Relaxed structures: NaIn2I3

In NaIn2I3, every I atom was replaced by Cl or Br. Each began in the structure of NaIn2I3, and the atoms and the lattice relaxed within its symmetry.

NaIn2I3 (Immm), relaxed in BLYP (our DFT code):
{"group": "Immm", "cell": {"a": 4.962, "b": 7.164, "c": 15.226}, "sites": [["I", "2d", 0, 0.5, 0], ["I", "4j", 0, 0.5, 0.351], ["In", "4i", 0, 0, 0.3336], ["Na", "2a", 0, 0, 0]]}

NaIn2I3 (Immm), relaxed in r2SCAN+rVV10 (VASP):
{"group": "Immm", "cell": {"a": 4.645, "b": 6.767, "c": 14.661}, "sites": [["I", "2d", 0, 0.5, 0], ["I", "4j", 0, 0.5, 0.351], ["In", "4i", 0, 0, 0.3312], ["Na", "2a", 0, 0, 0]]}

NaIn2Cl3 (Immm), unstable to distortion according to a learned potential, relaxed in BLYP (our DFT code) (doubtful: it relaxed to a cell whose proportions differ from the given one's by over 8%):
{"group": "Immm", "cell": {"a": 4.37, "b": 6.351, "c": 14.0}, "sites": [["Cl", "2d", 0, 0.5, 0], ["Cl", "4j", 0, 0.5, 0.362], ["In", "4i", 0, 0, 0.3361], ["Na", "2a", 0, 0, 0]]}

NaIn2Cl3 (Immm), unstable to distortion according to a learned potential, relaxed in r2SCAN+rVV10 (VASP):
{"group": "Immm", "cell": {"a": 3.896, "b": 5.935, "c": 14.252}, "sites": [["Cl", "2d", 0, 0.5, 0], ["Cl", "4j", 0, 0.5, 0.3675], ["In", "4i", 0, 0, 0.3345], ["Na", "2a", 0, 0, 0]]}

NaIn2Br3 (Immm), relaxed in BLYP (our DFT code):
{"group": "Immm", "cell": {"a": 4.621, "b": 6.699, "c": 14.423}, "sites": [["Br", "2d", 0, 0.5, 0], ["Br", "4j", 0, 0.5, 0.3564], ["In", "4i", 0, 0, 0.3345], ["Na", "2a", 0, 0, 0]]}

NaIn2Br3 (Immm), relaxed in r2SCAN+rVV10 (VASP):
{"group": "Immm", "cell": {"a": 4.234, "b": 6.323, "c": 14.263}, "sites": [["Br", "2d", 0, 0.5, 0], ["Br", "4j", 0, 0.5, 0.3597], ["In", "4i", 0, 0, 0.3317], ["Na", "2a", 0, 0, 0]]}
